Computed properties of NaLi7O8 (Imm2)

This crystal was derived from LiO (P42/mnm) by replacing 12.5% of the Li by Na in an ordered pattern.

VASP relaxed the cell in HSE06, with PBE PAW potentials (Li_sv, O, Na_pv), a 520 eV cutoff, Gaussian smearing of 0.02 eV, 25% exact exchange screened at 0.2 1/Å, and energies, forces and stresses corrected to twice the k-points along each axis by r2SCAN's change. A copy was also relaxed with r2SCAN (VASP) and the machine-learned potential MACE-MPA-0.

Computing times, on virtual CPUs of a shared Intel Xeon server
Method | k-points | One run
HSE06 (VASP) | 3×3×3 | 3.3 min on 12 CPUs
r2SCAN (VASP) | 6×6×6 | 3.4 min on 4 CPUs
SCAN+rVV10 (VASP) | 6×6×6 | 5.3 min on 4 CPUs
DD-r2SCANH (VASP) | 3×3×3 | 3.7 min on 12 CPUs
MACE-MPA-0 | n/a | under 1 s on 1 CPU
One run is the wall time to compute the 16-atom cell from scratch, at fixed geometry with those k-points, plus any analysis of its bands, orbitals and charges, which differs between methods. One run of DD-r2SCANH (VASP) leaves out the run for its permittivity. Semilocal runs correct the energies, forces and stresses of HSE06 (VASP) for a coarse k-mesh, and a single run's time leaves them out.

The HSE06 k-mesh is coarse, which can put its gap about 0.05 eV off.

Method | Band gap (eV) | Formation energy (eV/atom) | Volume per atom (Å³) | Harmonic-mean hole mass (m_e)
HSE06 | 5.37 | −1.381 | 10.29 | n/a
r2SCAN | 3.65 | −1.486 | 10.07 | 3.45
MACE-MPA-0 | n/a | −1.437 | 10.71 | n/a

In HSE06 the gap is nearly direct in this ordered cell; the valence edge is mainly O p. The hybrid DD-r2SCANH in the program VASP disagrees on the band gap, giving 7.85 eV.

At 0 K, MACE-MPA-0 finds almost no stiffness against one strain. Its HSE06 energy of mixing from LiO and NaO in the P42/mnm structure is +17 meV/atom.

The crystal is orthorhombic (Imm2). Its primitive cell in fractional coordinates:
a, b, c = 5.984, 5.984, 5.984 Å; α, β, γ = 71.89°, 108.03°, 67.69°
Na 0 0.2239 0.7761
Li 0.5 0.2372 0.2628
Li 0 0.7709 0.2291
Li 0.5 0.7591 0.7409
Li 0.0098 0.738 0.7412
Li 0.5208 0.738 0.2522
Li 0.4792 0.2686 0.7412
Li 0.9902 0.2686 0.2522
O 0.888 0.634 0.478
O 0.3876 0.6127 0.9998
O 0.112 0.41 0.478
O 0.6124 0.3878 0.9998
O 0.2557 0.8823 0.3734
O 0.7443 0.8823 0.862
O 0.2757 0.0933 0.1825
O 0.7243 0.0933 0.631